Relaxed structures: Hf2CSi

Films of Hf2CSi with (11-20) faces were cut to different thicknesses. Each has the bulk's composition, and bare surfaces. Indices refer to the conventional cell of the ordered crystal (P63/mmc). The in-plane lattice was held at the bulk's, and all atoms relaxed.

The (11-20) surface of Hf2CSi (P63/mmc), 4.9 Å film, relaxed in r2SCAN:
24
Lattice="13.3536 0 0 0 5.6625 0 0 0 16.2388" pbc="T T F"
Hf 1.096 1.03 6.5
Hf 5.58 1.03 6.5
Hf 7.773 4.632 6.5
Hf 12.257 4.632 6.5
C 0 2.831 6.596
C 6.677 2.831 6.596
Si 10.015 0.455 6.87
Si 3.338 5.208 6.87
C 0 0 8.119
C 6.677 0 8.119
Si 3.338 1.763 8.119
Hf 8.029 1.95 8.119
Hf 12.002 1.95 8.119
Hf 1.352 3.713 8.119
Hf 5.325 3.713 8.119
Si 10.015 3.9 8.119
Si 10.015 0.455 9.369
Si 3.338 5.208 9.369
C 0 2.831 9.643
C 6.677 2.831 9.643
Hf 1.096 1.03 9.739
Hf 5.58 1.03 9.739
Hf 7.773 4.632 9.739
Hf 12.257 4.632 9.739

The (11-20) surface of Hf2CSi (P63/mmc), 4.9 Å film, relaxed in PBEsol:
24
Lattice="13.3416 0 0 0 5.6088 0 0 0 16.2388" pbc="T T F"
Hf 1.116 1.017 6.53
Hf 5.555 1.017 6.53
Hf 7.787 4.592 6.53
Hf 12.226 4.592 6.53
C 0 2.804 6.598
C 6.671 2.804 6.598
Si 10.006 0.482 6.872
Si 3.335 5.127 6.872
C 0 0 8.119
C 6.671 0 8.119
Si 3.335 1.767 8.119
Hf 8.006 1.92 8.119
Hf 12.006 1.92 8.119
Hf 1.335 3.689 8.119
Hf 5.335 3.689 8.119
Si 10.006 3.842 8.119
Si 10.006 0.482 9.367
Si 3.335 5.127 9.367
C 0 2.804 9.641
C 6.671 2.804 9.641
Hf 1.116 1.017 9.709
Hf 5.555 1.017 9.709
Hf 7.787 4.592 9.709
Hf 12.226 4.592 9.709

The (11-20) surface of Hf2CSi (P63/mmc), 6.5 Å film, relaxed in r2SCAN:
32
Lattice="13.3536 0 0 0 5.6625 0 0 0 17.8582" pbc="T T F"
Hf 1.129 1.052 6.481
Hf 5.548 1.052 6.481
Hf 7.806 4.611 6.481
Hf 12.225 4.611 6.481
C 0 2.831 6.624
C 6.677 2.831 6.624
Si 10.015 0.289 7.477
Si 3.338 5.373 7.477
Si 3.338 2.003 7.801
Si 10.015 3.66 7.801
C 0 0 8.048
C 6.677 0 8.048
Hf 7.988 1.926 8.167
Hf 12.042 1.926 8.167
Hf 1.312 3.736 8.167
Hf 5.365 3.736 8.167
Hf 1.312 0.905 9.691
Hf 5.365 0.905 9.691
Hf 7.988 4.757 9.691
Hf 12.042 4.757 9.691
C 0 2.831 9.81
C 6.677 2.831 9.81
Si 10.015 0.829 10.058
Si 3.338 4.834 10.058
Si 3.338 2.542 10.381
Si 10.015 3.12 10.381
C 0 0 11.234
C 6.677 0 11.234
Hf 7.806 1.779 11.377
Hf 12.225 1.779 11.377
Hf 1.129 3.883 11.377
Hf 5.548 3.883 11.377

The (11-20) surface of Hf2CSi (P63/mmc), 6.5 Å film, relaxed in PBEsol:
32
Lattice="13.3416 0 0 0 5.6088 0 0 0 17.8582" pbc="T T F"
Hf 1.138 1.038 6.505
Hf 5.533 1.038 6.505
Hf 7.809 4.571 6.505
Hf 12.203 4.571 6.505
C 0 2.804 6.623
C 6.671 2.804 6.623
Si 10.006 0.296 7.5
Si 3.335 5.313 7.5
Si 3.335 2.006 7.795
Si 10.006 3.603 7.795
C 0 0 8.055
C 6.671 0 8.055
Hf 7.967 1.903 8.175
Hf 12.045 1.903 8.175
Hf 1.297 3.706 8.175
Hf 5.374 3.706 8.175
Hf 1.297 0.902 9.683
Hf 5.374 0.902 9.683
Hf 7.967 4.707 9.683
Hf 12.045 4.707 9.683
C 0 2.804 9.803
C 6.671 2.804 9.803
Si 10.006 0.798 10.063
Si 3.335 4.81 10.063
Si 3.335 2.508 10.358
Si 10.006 3.101 10.358
C 0 0 11.235
C 6.671 0 11.235
Hf 7.809 1.767 11.353
Hf 12.203 1.767 11.353
Hf 1.138 3.842 11.353
Hf 5.533 3.842 11.353

The (11-20) surface of Hf2CSi (P63/mmc), 8.1 Å film, relaxed in r2SCAN:
40
Lattice="13.3536 0 0 0 5.6625 0 0 0 19.4776" pbc="T T F"
Hf 1.149 1.045 6.482
Hf 5.527 1.045 6.482
Hf 7.826 4.617 6.482
Hf 12.204 4.617 6.482
C 0 2.831 6.584
C 6.677 2.831 6.584
Si 10.015 0.358 7.179
Si 3.338 5.304 7.179
Si 3.338 1.918 7.96
Si 10.015 3.745 7.96
C 0 0 8.07
C 6.677 0 8.07
Hf 7.979 1.911 8.095
Hf 12.052 1.911 8.095
Hf 1.302 3.751 8.095
Hf 5.375 3.751 8.095
Hf 1.308 0.929 9.739
Hf 5.369 0.929 9.739
Si 10.015 1.041 9.739
C 0 2.831 9.739
C 6.677 2.831 9.739
Si 3.338 4.621 9.739
Hf 7.985 4.734 9.739
Hf 12.046 4.734 9.739
C 0 0 11.407
C 6.677 0 11.407
Hf 7.979 1.911 11.382
Hf 12.052 1.911 11.382
Hf 1.302 3.751 11.382
Hf 5.375 3.751 11.382
Si 3.338 1.918 11.518
Si 10.015 3.745 11.518
Si 10.015 0.358 12.299
Si 3.338 5.304 12.299
C 0 2.831 12.893
C 6.677 2.831 12.893
Hf 1.149 1.045 12.996
Hf 5.527 1.045 12.996
Hf 7.826 4.617 12.996
Hf 12.204 4.617 12.996

The (11-20) surface of Hf2CSi (P63/mmc), 8.1 Å film, relaxed in PBEsol:
40
Lattice="13.3416 0 0 0 5.6088 0 0 0 19.4776" pbc="T T F"
Hf 1.169 1.032 6.525
Hf 5.502 1.032 6.525
Hf 7.84 4.577 6.525
Hf 12.172 4.577 6.525
C 0 2.804 6.589
C 6.671 2.804 6.589
Si 10.006 0.389 7.166
Si 3.335 5.22 7.166
Si 3.335 1.898 8.021
Si 10.006 3.71 8.021
C 0 0 8.078
C 6.671 0 8.078
Hf 7.958 1.891 8.104
Hf 12.055 1.891 8.104
Hf 1.287 3.718 8.104
Hf 5.384 3.718 8.104
Hf 1.29 0.921 9.739
Hf 5.381 0.921 9.739
Si 10.006 1.065 9.739
C 0 2.804 9.739
C 6.671 2.804 9.739
Si 3.335 4.544 9.739
Hf 7.961 4.688 9.739
Hf 12.052 4.688 9.739
C 0 0 11.4
C 6.671 0 11.4
Hf 7.958 1.891 11.374
Hf 12.055 1.891 11.374
Hf 1.287 3.718 11.374
Hf 5.384 3.718 11.374
Si 3.335 1.898 11.457
Si 10.006 3.71 11.457
Si 10.006 0.389 12.312
Si 3.335 5.22 12.312
C 0 2.804 12.889
C 6.671 2.804 12.889
Hf 1.169 1.032 12.953
Hf 5.502 1.032 12.953
Hf 7.84 4.577 12.953
Hf 12.172 4.577 12.953
